Relaxed structures: Sr2ZrHfO6

Hydrostatic pressure was applied to Sr2ZrHfO6. The atoms and the lattice relaxed at each pressure.

Sr2ZrHfO6 (P4/mmm), unstable to distortion according to a learned potential, relaxed in r2SCAN (VASP):
{"group": "P4/mmm", "cell": {"a": 4.128, "c": 8.258}, "sites": [["Hf", "1c", 0.5, 0.5, 0], ["O", "2e", 0, 0.5, 0.5], ["O", "2f", 0, 0.5, 0], ["O", "2h", 0.5, 0.5, 0.248], ["Sr", "2g", 0, 0, 0.2482], ["Zr", "1d", 0.5, 0.5, 0.5]]}

Sr2ZrHfO6 (P4/mmm), at 4 GPa, relaxed in r2SCAN (VASP):
{"group": "P4/mmm", "cell": {"a": 4.098, "c": 8.197}, "sites": [["Hf", "1c", 0.5, 0.5, 0], ["O", "2e", 0, 0.5, 0.5], ["O", "2f", 0, 0.5, 0], ["O", "2h", 0.5, 0.5, 0.2481], ["Sr", "2g", 0, 0, 0.2484], ["Zr", "1d", 0.5, 0.5, 0.5]]}

Sr2ZrHfO6 (P4/mmm), at 8 GPa, relaxed in r2SCAN (VASP):
{"group": "P4/mmm", "cell": {"a": 4.07, "c": 8.142}, "sites": [["Hf", "1c", 0.5, 0.5, 0], ["O", "2e", 0, 0.5, 0.5], ["O", "2f", 0, 0.5, 0], ["O", "2h", 0.5, 0.5, 0.2482], ["Sr", "2g", 0, 0, 0.2485], ["Zr", "1d", 0.5, 0.5, 0.5]]}

Sr2ZrHfO6 (P4/mmm), at 16 GPa, relaxed in r2SCAN (VASP):
{"group": "P4/mmm", "cell": {"a": 4.022, "c": 8.045}, "sites": [["Hf", "1c", 0.5, 0.5, 0], ["O", "2e", 0, 0.5, 0.5], ["O", "2f", 0, 0.5, 0], ["O", "2h", 0.5, 0.5, 0.2483], ["Sr", "2g", 0, 0, 0.2487], ["Zr", "1d", 0.5, 0.5, 0.5]]}

Sr2ZrHfO6 (P4/mmm), at 16 GPa, relaxed in PBEsol (VASP):
{"group": "P4/mmm", "cell": {"a": 4.007, "c": 8.016}, "sites": [["Hf", "1c", 0.5, 0.5, 0], ["O", "2e", 0, 0.5, 0.5], ["O", "2f", 0, 0.5, 0], ["O", "2h", 0.5, 0.5, 0.2487], ["Sr", "2g", 0, 0, 0.2489], ["Zr", "1d", 0.5, 0.5, 0.5]]}
